Relaxed structures: Si3As4

One point defect at a time was put into Si3As4: Si-on-As antisite; Si interstitial. The perfect cell has 56 atoms. Its lattice was held, and the atoms relaxed.

A neutral Si-on-As antisite in Si3As4 (P-43m), 56-atom cell, relaxed in r2SCAN (VASP):
{"group": "R3m", "cell": {"a": 15.067, "c": 18.453}, "sites": [["As", "3a", 0, 0, 0.8625], ["As", "9b", 0.0001, 0.5, 0.8618], ["As", "9b", 0.0918, 0.1837, 0.5441], ["As", "9b", 0.092, 0.184, 0.0471], ["As", "9b", 0.1482, 0.0741, 0.712], ["As", "9b", 0.1488, 0.0744, 0.2157], ["As", "9b", 0.1668, 0.3335, 0.6958], ["As", "18c", 0.0902, 0.4069, 0.0461], ["As", "18c", 0.0925, 0.4084, 0.5459], ["Si", "3a", 0, 0, 0.363], ["Si", "9b", 0.0831, 0.1661, 0.4127], ["Si", "9b", 0.0833, 0.1666, 0.9172], ["Si", "9b", 0.1661, 0.083, 0.5822], ["Si", "9b", 0.1662, 0.0831, 0.0849], ["Si", "18c", 0.0003, 0.251, 0.2505], ["Si", "18c", 0.0003, 0.2493, 0.7498]]}

A neutral Si-on-As antisite in Si3As4 (P-43m), 56-atom cell, relaxed in PBEsol (GPAW):
{"group": "R3m", "cell": {"a": 14.973, "c": 18.338}, "sites": [["As", "3a", 0, 0, 0.8601], ["As", "9b", 0.0003, 0.5002, 0.8592], ["As", "9b", 0.0932, 0.1864, 0.5439], ["As", "9b", 0.0937, 0.1874, 0.0484], ["As", "9b", 0.1446, 0.0723, 0.7128], ["As", "9b", 0.1454, 0.0727, 0.2173], ["As", "9b", 0.1668, 0.3335, 0.6932], ["As", "18c", 0.0919, 0.405, 0.0472], ["As", "18c", 0.0945, 0.4067, 0.5469], ["Si", "3a", 0, 0, 0.3572], ["Si", "9b", 0.0827, 0.1654, 0.4116], ["Si", "9b", 0.0833, 0.1666, 0.9174], ["Si", "9b", 0.1661, 0.0831, 0.582], ["Si", "9b", 0.1662, 0.0831, 0.0853], ["Si", "18c", 0.0003, 0.2512, 0.2508], ["Si", "18c", 0.0003, 0.2491, 0.7499]]}

A neutral Si interstitial in Si3As4 (P-43m), 56-atom cell, relaxed in r2SCAN (VASP):
57
Lattice="6.1511 -4.3495 -7.5336 6.1511 8.699 0 6.1511 -4.3495 7.5336" pbc="T T T"
Si 4.641 -3.274 -5.627
Si 7.702 1.11 -5.546
As 7.024 -3.188 -5.41
As 10.112 1.191 -5.409
As 9.748 -2.168 -3.778
As 12.823 2.149 -3.777
As 7.024 -0.245 -3.711
Si 4.641 -0.014 -3.745
As 10.101 4.116 -3.746
Si 7.721 4.351 -3.721
As 7.005 -3.147 -2.083
As 10.098 1.255 -2.081
As 9.948 -5.579 -1.98
Si 10.834 -1.024 -1.963
Si 7.721 1.082 -1.854
Si 10.766 5.424 -1.861
Si 7.721 7.572 -1.862
Si 13.707 3.242 -1.837
Si 4.647 3.253 -1.835
As 3.95 -0.988 -1.671
As 13.216 -0.955 -1.677
As 7.032 3.362 -1.645
As 11.272 -3.784 -0.98
Si 13.298 -4.365 0.027
Si 7.556 -2.205 0.041
As 6.672 0.022 0.017
As 3.961 1.914 0.03
As 13.161 1.91 0.048
Si 1.551 2.074 0.033
Si 10.779 2.162 0.027
As 9.771 4.334 0.027
As 7.032 6.268 0.033
Si 4.647 6.487 0.032
As 9.948 -2.02 0.075
As 15.915 -0.051 0.05
As 3.947 -1 1.639
As 10.116 -5.331 1.7
As 13.188 -0.958 1.728
As 7.015 3.371 1.694
Si 7.73 -5.45 1.905
Si 1.57 -1.11 1.903
Si 7.711 1.083 1.892
Si 4.624 3.258 1.89
Si 10.779 5.42 1.908
As 7.01 -3.171 2.137
Si 10.833 -1.034 2.068
As 10.088 1.237 2.127
Si 4.682 0.037 3.673
As 9.764 -2.193 3.836
As 7.065 -0.245 3.755
As 12.862 2.166 3.781
As 10.088 4.063 3.759
Si 7.711 4.345 3.775
As 10.208 1.21 5.438
As 7.037 -3.192 5.461
Si 7.813 1.118 5.597
Si 10.833 5.251 5.696

A neutral Si interstitial in Si3As4 (P-43m), 56-atom cell, relaxed in PBEsol (GPAW):
57
Lattice="6.1128 -4.3224 -7.4866 6.1128 8.6448 0 6.1128 -4.3224 7.4866" pbc="T T T"
Si 4.607 -3.246 -5.586
Si 7.658 1.114 -5.492
As 6.993 -3.152 -5.333
As 10.067 1.208 -5.338
As 12.688 2.131 -3.756
As 9.631 -2.158 -3.749
As 6.993 -0.289 -3.68
Si 4.607 -0.023 -3.725
As 10.053 4.046 -3.724
Si 7.672 4.324 -3.695
As 6.976 -3.099 -2.119
As 10.048 1.286 -2.11
As 9.879 -5.549 -1.97
Si 10.761 -1 -1.958
Si 7.673 1.075 -1.835
Si 4.621 3.231 -1.823
Si 13.598 3.224 -1.824
Si 10.697 5.389 -1.847
Si 7.672 7.521 -1.849
As 3.94 -0.959 -1.623
As 13.147 -0.93 -1.614
As 7.005 3.364 -1.593
As 11.227 -3.726 -1.034
Si 13.229 -4.343 0.035
Si 7.485 -2.194 0.04
As 6.575 0.026 0.02
As 3.954 1.858 0.028
Si 1.545 2.038 0.032
Si 10.711 2.15 0.03
As 9.658 4.305 0.029
As 7.005 6.181 0.034
Si 4.621 6.447 0.034
As 9.879 -2.003 0.077
As 15.766 -0.052 0.059
As 13.095 1.852 0.056
As 10.077 -5.268 1.638
As 3.935 -0.977 1.575
As 13.126 -0.924 1.675
As 6.986 3.368 1.653
Si 7.694 -5.42 1.901
Si 7.66 1.071 1.887
Si 4.593 3.236 1.882
Si 10.711 5.383 1.896
Si 7.673 7.535 1.894
Si 10.772 -1.021 2.071
As 6.982 -3.136 2.168
As 10.039 1.259 2.155
Si 4.648 0.034 3.631
As 7.034 -0.298 3.742
As 10.039 3.987 3.73
As 9.653 -2.186 3.817
As 12.733 2.153 3.758
Si 7.66 4.314 3.759
As 7.013 -3.15 5.381
As 10.177 1.223 5.369
Si 7.785 1.115 5.555
Si 10.772 5.201 5.663
